Relaxed structures from a DFT study of GaAs (F-43m) with Bi on 3.12% of the As sites (6.9×10²⁰ cm⁻³); periodic array of neutral dopants, at the undoped r2SCAN lattice

They can include metastable forms, forms that only their symmetry keeps from distorting, and reference structures, such as a clean host or a free molecule. Many lattices were held, and may come from another functional.

A doped cell (31 As, 1 Bi and 32 Ga atoms), relaxed in r2SCAN on the undoped crystal's lattice:
64
Lattice="11.336 0 0 0 11.336 0 0 0 11.336" pbc="T T T"
Ga 5.669 5.667 0
Ga 2.834 8.502 0.001
As 1.45 1.416 1.384
As 7.052 1.42 1.385
As 4.25 4.254 1.415
As 9.916 4.283 1.385
As 1.418 7.085 1.415
As 7.083 7.086 1.415
As 4.251 9.917 1.415
As 9.92 9.886 1.384
Ga 0.104 2.938 2.729
Ga 8.397 11.232 2.729
Ga 2.838 0 2.834
Ga 5.662 2.834 2.834
Ga 2.85 5.685 2.833
Ga 8.501 5.674 2.834
Ga 0 8.498 2.835
Ga 5.651 8.485 2.833
As 7.052 4.284 4.248
As 4.25 1.418 4.251
Bi 9.919 1.416 4.25
As 1.449 4.284 4.252
As 4.251 7.086 4.251
As 9.918 7.086 4.25
As 1.451 9.886 4.252
As 7.052 9.887 4.252
Ga 5.663 0.001 5.668
Ga 2.838 2.834 5.669
Ga -0.001 5.674 5.667
Ga 5.651 5.684 5.669
Ga 2.852 8.485 5.671
Ga 8.502 8.498 5.668
Ga 8.398 2.939 5.771
Ga 0.104 11.232 5.772
As 1.45 1.416 7.118
As 7.053 1.417 7.117
As 4.251 4.252 7.087
As 9.92 4.284 7.117
As 1.419 7.084 7.088
As 7.084 7.085 7.086
As 4.252 9.917 7.088
As 9.92 9.886 7.118
Ga 8.502 0 8.506
Ga 0 2.834 8.506
Ga 5.652 2.835 8.519
Ga 2.833 5.667 8.501
Ga 8.501 5.685 8.518
Ga 0.002 8.485 8.519
Ga 5.67 8.502 8.502
Ga 2.851 11.334 8.52
As 4.252 1.417 9.919
As 9.919 1.417 9.918
As 1.419 4.252 9.919
As 7.083 4.253 9.919
As 4.251 7.085 9.918
As 9.919 7.085 9.918
As 1.419 9.917 9.92
As 7.084 9.917 9.919
Ga -0.001 0 11.331
Ga 2.851 2.835 11.319
Ga 8.502 2.834 11.33
Ga 0.001 5.684 11.319
Ga 8.501 8.485 11.319
Ga 5.652 11.335 11.319
